Crystal record: Ti2S3O (Amm2)

This crystal was built from SiO2 (P6222) by replacing Si by Ti, then relaxing it anew from the rutile structure, then replacing 75% of the O by S in an ordered pattern.

Method
The geometry is from PBEsol (VASP, 520 eV cutoff) under symmetry constraints. Values from the machine-learned potential SevenNet-l3i5 follow a separate relaxation.

Computing times, on virtual CPUs of a shared server
Method | k-points | One run
PBEsol (VASP) | 8×8×13 | 3.4 min on 1 CPU
SevenNet-l3i5 | n/a | under 1 s on 1 CPU
One run is the wall time to compute the 6-atom cell from scratch, at fixed geometry with those k-points, plus any analysis of its bands, orbitals and charges, which differs between methods.

The density of states is a broadened average over interpolated bands, and can be 20% or more from the value at the Fermi level itself. The formation energy's elemental references include the S8 molecule.

Structure
The crystal is orthorhombic (Amm2). Its primitive cell in extended XYZ format, in Å:
6
Lattice="5.4738 0.3567 0 0.3567 5.4738 0 0 0 3.2536" pbc="T T T"
S 4.179 4.057 0
S 1.344 4.487 1.627
S 1.773 1.652 0
O 4.489 1.341 1.627
Ti 3.047 2.783 1.627
Ti 5.218 0.612 0

Properties
Method | Formation energy (eV/atom) | Volume per atom (Å³) | Density of states within 0.4 eV of E_F (states/eV per atom)
PBEsol | −1.680 | 16.18 | 0.17
SevenNet-l3i5 | −1.574 | 17.33 | n/a

It has no band gap in PBEsol, and the states at the Fermi level are mainly Ti d and S p.

Stability
At 0 K, SevenNet-l3i5 finds almost no stiffness against one strain.